Trigonal AuLiI2 from first principles

AuLiI2 was modelled from AuCuI2 (R3m; itself made from CuI by substitution) by replacing Cu by Li.

Structure relaxed by PBEsol in the program GPAW. Also run on that structure: the hybrid HSE06 (VASP). Relaxed separately: the machine-learned potential PET-OMat-S.

Computing times, on virtual CPUs of a shared server
Method | k-points | One run
PBEsol (GPAW) | 8×8×8 | 1.9 min on 2 CPUs
HSE06 (VASP) | 4×4×4 | not given
PET-OMat-S | n/a | under 1 s on 1 CPU
One run is the wall time to compute the 4-atom cell from scratch, at fixed geometry with those k-points, plus any analysis of its bands, orbitals and charges, which differs between methods.

Spin-orbit coupling is left out of the properties listed below, though the crystal holds I. The formation energy's elemental references include the I2 molecule.

The crystal is trigonal (R3m). Its primitive cell in JSON:
{"lattice_angstrom": [[4.5768, 0.0, 0.0], [-2.2884, -3.9636, 0.0], [0.0, 2.6424, -7.1503]], "species": ["Li", "I", "I", "Au"], "fractional": [[0.1284, 0.2569, 0.3853], [0.9987, 0.9974, 0.9961], [0.4955, 0.991, 0.4865], [0.6274, 0.2547, 0.8821]]}

Li has 4 I at 2.74 to 2.78 Å; Au has 4 I at 2.77 to 2.83 Å.

At 0 K, PBEsol finds no imaginary vibration at the zone centre.

Property | PBEsol | HSE06 | PET-OMat-S
Band gap (eV) | 0.58 | 1.67 | n/a
Formation energy (eV/atom) | −0.702 | n/a | −0.690
Volume per atom (Å³) | 32.43 | n/a | 33.99
Bulk modulus (GPa) | 25 | n/a | 21
Shear modulus (GPa) | 6 | n/a | 6
Debye temperature from elasticity (K) | 105 | n/a | 109
Highest TO phonon at Γ (cm⁻¹) | 289 | n/a | 254

In PBEsol the gap is direct; the valence edge is mainly Au d and I p; the conduction edge is mainly Au s and I s.